Relaxed structures: Si9C

In Si9C, every Si atom was replaced by Ge or Sn. Each began in the structure of Si9C, and the atoms and the lattice relaxed within its symmetry.

Si9C (R3m), relaxed in vdW-DF3-opt1 (Quantum ESPRESSO):
{"group": "R3m", "cell": {"a": 3.716, "c": 45.86}, "sites": [["C", "3a", 0, 0, 0.0513], ["Si", "3a", 0, 0, 0.0931], ["Si", "3a", 0, 0, 0.2516], ["Si", "3a", 0, 0, 0.303], ["Si", "3a", 0, 0, 0.4454], ["Si", "3a", 0, 0, 0.4966], ["Si", "3a", 0, 0, 0.6547], ["Si", "3a", 0, 0, 0.7059], ["Si", "3a", 0, 0, 0.8485], ["Si", "3a", 0, 0, 0.8998]]}

Si9C (R3m), relaxed in LDA (VASP):
{"group": "R3m", "cell": {"a": 3.683, "c": 45.583}, "sites": [["C", "3a", 0, 0, 0.9488], ["Si", "3a", 0, 0, 0.1002], ["Si", "3a", 0, 0, 0.1514], ["Si", "3a", 0, 0, 0.294], ["Si", "3a", 0, 0, 0.3451], ["Si", "3a", 0, 0, 0.5034], ["Si", "3a", 0, 0, 0.5546], ["Si", "3a", 0, 0, 0.697], ["Si", "3a", 0, 0, 0.7483], ["Si", "3a", 0, 0, 0.9071]]}

Si9C (R3m), relaxed in r2SCAN+rVV10+SOC (our DFT code):
{"group": "R3m", "cell": {"a": 3.706, "c": 45.726}, "sites": [["C", "3a", 0, 0, 0.0513], ["Si", "3a", 0, 0, 0.0931], ["Si", "3a", 0, 0, 0.2516], ["Si", "3a", 0, 0, 0.3029], ["Si", "3a", 0, 0, 0.4455], ["Si", "3a", 0, 0, 0.4967], ["Si", "3a", 0, 0, 0.6547], ["Si", "3a", 0, 0, 0.7058], ["Si", "3a", 0, 0, 0.8485], ["Si", "3a", 0, 0, 0.8998]]}

Si9C (R3m), relaxed in HISS (our DFT code):
{"group": "R3m", "cell": {"a": 3.689, "c": 45.595}, "sites": [["C", "3a", 0, 0, 0.0514], ["Si", "3a", 0, 0, 0.0931], ["Si", "3a", 0, 0, 0.2516], ["Si", "3a", 0, 0, 0.303], ["Si", "3a", 0, 0, 0.4454], ["Si", "3a", 0, 0, 0.4967], ["Si", "3a", 0, 0, 0.6547], ["Si", "3a", 0, 0, 0.7058], ["Si", "3a", 0, 0, 0.8485], ["Si", "3a", 0, 0, 0.8998]]}

Ge9C (R3m), relaxed in r2SCAN+rVV10+SOC (our DFT code):
{"group": "R3m", "cell": {"a": 3.869, "c": 47.421}, "sites": [["C", "3a", 0, 0, 0.0513], ["Ge", "3a", 0, 0, 0.0932], ["Ge", "3a", 0, 0, 0.2516], ["Ge", "3a", 0, 0, 0.303], ["Ge", "3a", 0, 0, 0.4454], ["Ge", "3a", 0, 0, 0.4966], ["Ge", "3a", 0, 0, 0.6546], ["Ge", "3a", 0, 0, 0.7062], ["Ge", "3a", 0, 0, 0.8484], ["Ge", "3a", 0, 0, 0.8998]]}

Ge9C (R3m), relaxed in HSE06 (our DFT code):
{"group": "R3m", "cell": {"a": 3.884, "c": 47.645}, "sites": [["C", "3a", 0, 0, 0.9485], ["Ge", "3a", 0, 0, 0.1002], ["Ge", "3a", 0, 0, 0.1516], ["Ge", "3a", 0, 0, 0.2939], ["Ge", "3a", 0, 0, 0.3455], ["Ge", "3a", 0, 0, 0.5034], ["Ge", "3a", 0, 0, 0.5547], ["Ge", "3a", 0, 0, 0.697], ["Ge", "3a", 0, 0, 0.7485], ["Ge", "3a", 0, 0, 0.9067]]}

Ge9C (R3m), relaxed in HISS (our DFT code):
{"group": "R3m", "cell": {"a": 3.854, "c": 47.281}, "sites": [["C", "3a", 0, 0, 0.0516], ["Ge", "3a", 0, 0, 0.0935], ["Ge", "3a", 0, 0, 0.2514], ["Ge", "3a", 0, 0, 0.3029], ["Ge", "3a", 0, 0, 0.4454], ["Ge", "3a", 0, 0, 0.4967], ["Ge", "3a", 0, 0, 0.6544], ["Ge", "3a", 0, 0, 0.7059], ["Ge", "3a", 0, 0, 0.8484], ["Ge", "3a", 0, 0, 0.8998]]}

Sn9C (R3m), unstable to distortion according to a learned potential, relaxed in PBEsol (our DFT code):
{"group": "R3m", "cell": {"a": 4.418, "c": 55.129}, "sites": [["C", "3a", 0, 0, 0.9492], ["Sn", "3a", 0, 0, 0.1006], ["Sn", "3a", 0, 0, 0.1516], ["Sn", "3a", 0, 0, 0.2914], ["Sn", "3a", 0, 0, 0.3432], ["Sn", "3a", 0, 0, 0.5048], ["Sn", "3a", 0, 0, 0.5556], ["Sn", "3a", 0, 0, 0.6964], ["Sn", "3a", 0, 0, 0.7474], ["Sn", "3a", 0, 0, 0.9097]]}

Sn9C (R3m), unstable to distortion according to a learned potential, relaxed in vdW-DF3-opt1 (Quantum ESPRESSO):
{"group": "R3m", "cell": {"a": 4.43, "c": 55.266}, "sites": [["C", "3a", 0, 0, 0.0508], ["Sn", "3a", 0, 0, 0.0904], ["Sn", "3a", 0, 0, 0.2525], ["Sn", "3a", 0, 0, 0.3035], ["Sn", "3a", 0, 0, 0.4445], ["Sn", "3a", 0, 0, 0.4952], ["Sn", "3a", 0, 0, 0.6568], ["Sn", "3a", 0, 0, 0.7085], ["Sn", "3a", 0, 0, 0.8484], ["Sn", "3a", 0, 0, 0.8994]]}

Sn9C (R3m), unstable to distortion according to a learned potential, relaxed in LDA (VASP):
{"group": "R3m", "cell": {"a": 4.388, "c": 54.764}, "sites": [["C", "3a", 0, 0, 0.9493], ["Sn", "3a", 0, 0, 0.1006], ["Sn", "3a", 0, 0, 0.1516], ["Sn", "3a", 0, 0, 0.2916], ["Sn", "3a", 0, 0, 0.3432], ["Sn", "3a", 0, 0, 0.5048], ["Sn", "3a", 0, 0, 0.5555], ["Sn", "3a", 0, 0, 0.6964], ["Sn", "3a", 0, 0, 0.7474], ["Sn", "3a", 0, 0, 0.9096]]}

Sn9C (R3m), unstable to distortion according to a learned potential, relaxed in r2SCAN+rVV10+SOC (our DFT code):
{"group": "R3m", "cell": {"a": 4.428, "c": 54.836}, "sites": [["C", "3a", 0, 0, 0.0509], ["Sn", "3a", 0, 0, 0.0907], ["Sn", "3a", 0, 0, 0.2524], ["Sn", "3a", 0, 0, 0.3036], ["Sn", "3a", 0, 0, 0.4444], ["Sn", "3a", 0, 0, 0.4954], ["Sn", "3a", 0, 0, 0.6564], ["Sn", "3a", 0, 0, 0.7082], ["Sn", "3a", 0, 0, 0.8484], ["Sn", "3a", 0, 0, 0.8996]]}

Sn9C (R3m), unstable to distortion according to a learned potential, relaxed in HSE06 (our DFT code):
{"group": "R3m", "cell": {"a": 4.447, "c": 54.891}, "sites": [["C", "3a", 0, 0, 0.0511], ["Sn", "3a", 0, 0, 0.0909], ["Sn", "3a", 0, 0, 0.2522], ["Sn", "3a", 0, 0, 0.3036], ["Sn", "3a", 0, 0, 0.4444], ["Sn", "3a", 0, 0, 0.4955], ["Sn", "3a", 0, 0, 0.6561], ["Sn", "3a", 0, 0, 0.7081], ["Sn", "3a", 0, 0, 0.8483], ["Sn", "3a", 0, 0, 0.8997]]}

Sn9C (R3m), unstable to distortion according to a learned potential, relaxed in HISS (our DFT code):
{"group": "R3m", "cell": {"a": 4.42, "c": 54.453}, "sites": [["C", "3a", 0, 0, 0.0512], ["Sn", "3a", 0, 0, 0.091], ["Sn", "3a", 0, 0, 0.2522], ["Sn", "3a", 0, 0, 0.3036], ["Sn", "3a", 0, 0, 0.4444], ["Sn", "3a", 0, 0, 0.4956], ["Sn", "3a", 0, 0, 0.656], ["Sn", "3a", 0, 0, 0.708], ["Sn", "3a", 0, 0, 0.8483], ["Sn", "3a", 0, 0, 0.8997]]}

Ge9C (R3m), held on the lattice of Si9C, relaxed in r2SCAN (our DFT code):
{"group": "R3m", "cell": {"a": 3.712, "c": 45.778}, "sites": [["C", "3a", 0, 0, 0.9494], ["Ge", "3a", 0, 0, 0.1003], ["Ge", "3a", 0, 0, 0.1513], ["Ge", "3a", 0, 0, 0.2938], ["Ge", "3a", 0, 0, 0.345], ["Ge", "3a", 0, 0, 0.5036], ["Ge", "3a", 0, 0, 0.5544], ["Ge", "3a", 0, 0, 0.6971], ["Ge", "3a", 0, 0, 0.7481], ["Ge", "3a", 0, 0, 0.907]]}

Ge9C (R3m), held on the lattice of Si9C, relaxed in PBEsol (our DFT code):
{"group": "R3m", "cell": {"a": 3.698, "c": 45.762}, "sites": [["C", "3a", 0, 0, 0.9498], ["Ge", "3a", 0, 0, 0.1004], ["Ge", "3a", 0, 0, 0.1512], ["Ge", "3a", 0, 0, 0.2934], ["Ge", "3a", 0, 0, 0.3446], ["Ge", "3a", 0, 0, 0.5038], ["Ge", "3a", 0, 0, 0.5546], ["Ge", "3a", 0, 0, 0.6969], ["Ge", "3a", 0, 0, 0.7479], ["Ge", "3a", 0, 0, 0.9074]]}

Ge9C (R3m), held on the lattice of Si9C, relaxed in r2SCAN+rVV10+SOC (our DFT code):
{"group": "R3m", "cell": {"a": 3.706, "c": 45.726}, "sites": [["C", "3a", 0, 0, 0.0505], ["Ge", "3a", 0, 0, 0.093], ["Ge", "3a", 0, 0, 0.2519], ["Ge", "3a", 0, 0, 0.3029], ["Ge", "3a", 0, 0, 0.4456], ["Ge", "3a", 0, 0, 0.4964], ["Ge", "3a", 0, 0, 0.655], ["Ge", "3a", 0, 0, 0.7063], ["Ge", "3a", 0, 0, 0.8487], ["Ge", "3a", 0, 0, 0.8997]]}

Ge9C (R3m), held on the lattice of Si9C, relaxed in HSE06 (our DFT code):
{"group": "R3m", "cell": {"a": 3.703, "c": 45.749}, "sites": [["C", "3a", 0, 0, 0.0506], ["Ge", "3a", 0, 0, 0.093], ["Ge", "3a", 0, 0, 0.2519], ["Ge", "3a", 0, 0, 0.3029], ["Ge", "3a", 0, 0, 0.4456], ["Ge", "3a", 0, 0, 0.4964], ["Ge", "3a", 0, 0, 0.655], ["Ge", "3a", 0, 0, 0.7062], ["Ge", "3a", 0, 0, 0.8487], ["Ge", "3a", 0, 0, 0.8997]]}

Ge9C (R3m), held on the lattice of Si9C, relaxed in HISS (our DFT code):
{"group": "R3m", "cell": {"a": 3.689, "c": 45.597}, "sites": [["C", "3a", 0, 0, 0.9492], ["Ge", "3a", 0, 0, 0.1003], ["Ge", "3a", 0, 0, 0.1513], ["Ge", "3a", 0, 0, 0.294], ["Ge", "3a", 0, 0, 0.3452], ["Ge", "3a", 0, 0, 0.5035], ["Ge", "3a", 0, 0, 0.5544], ["Ge", "3a", 0, 0, 0.6972], ["Ge", "3a", 0, 0, 0.7482], ["Ge", "3a", 0, 0, 0.9068]]}
